Crystal record: Au2PdSn2Sb (P-4m2)

This crystal was derived from Au2InSn2Sb (P-4m2; itself made from AuIn2 by substitution) by replacing In by Pd.

Structure relaxed by PBEsol in the program GPAW. Relaxed separately: the machine-learned potential MACE-MPA-0 and PBE (VASP).

Computing times, on virtual CPUs of a shared server
Method | k-points | One run
PBEsol (GPAW) | 8×8×5 | 2.2 min on 4 CPUs
PBE (VASP) | 8×8×5 | not given
LAK (VASP) | 8×8×5 | not given
MACE-MPA-0 | n/a | under 1 s on 1 CPU
One run is the wall time to compute the 6-atom cell from scratch, at fixed geometry with those k-points, plus any analysis of its bands, orbitals and charges, which differs between methods.

A machine-learned potential finds that this structure, once disturbed, distorts and gains at least 39 meV per atom. The density of states is a broadened average over interpolated bands, and can be 20% or more from the value at the Fermi level itself.

Tetragonal, P-4m2 (No. 115), with a = 4.636 Å, c = 6.345 Å
Pd 1a (0, 0, 0)
Sn 1c (1/2, 1/2, 1/2), 1b (1/2, 1/2, 0)
Sb 1d (0, 0, 1/2)
Au 2g (0, 1/2, 0.245)

Property | PBEsol | MACE-MPA-0 | PBE
Formation energy (eV/atom) | −0.069 | −0.091 | −0.064
Volume per atom (Å³) | 22.73 | 23.81 | 23.93
Density of states at E_F (states/eV per atom) | 0.43 | n/a | 0.44

It has no band gap in PBEsol.

At 0 K, MACE-MPA-0 finds it unstable, with imaginary vibration at the zone centre (down to 29i cm⁻¹).